Relaxed structures: LaC2

A uniaxial stress strained LaC2 along [110]. Positive strain is tensile. The atoms and the rest of the lattice relaxed, so that the only stress is the imposed one.

LaC2 (I4/mmm), -1% uniaxial strain along [110], relaxed in PBEsol:
{"group": "Fmmm", "cell": {"a": 5.449, "b": 5.52, "c": 6.532}, "sites": [["C", "8i", 0, 0, 0.4009], ["La", "4a", 0, 0, 0]]}

LaC2 (I4/mmm), +1% uniaxial strain along [110], relaxed in PBEsol:
{"group": "Fmmm", "cell": {"a": 5.488, "b": 5.559, "c": 6.526}, "sites": [["C", "8i", 0, 0, 0.4009], ["La", "4a", 0, 0, 0]]}

LaC2 (I4/mmm), +2% uniaxial strain along [110], relaxed in PBEsol:
{"group": "Fmmm", "cell": {"a": 5.474, "b": 5.614, "c": 6.523}, "sites": [["C", "8i", 0, 0, 0.4008], ["La", "4a", 0, 0, 0]]}

LaC2 (I4/mmm), +2% uniaxial strain along [110], other dimensions held, relaxed in PBEsol:
{"group": "Fmmm", "cell": {"a": 5.504, "b": 5.614, "c": 6.529}, "sites": [["C", "8i", 0, 0, 0.4009], ["La", "4a", 0, 0, 0]]}
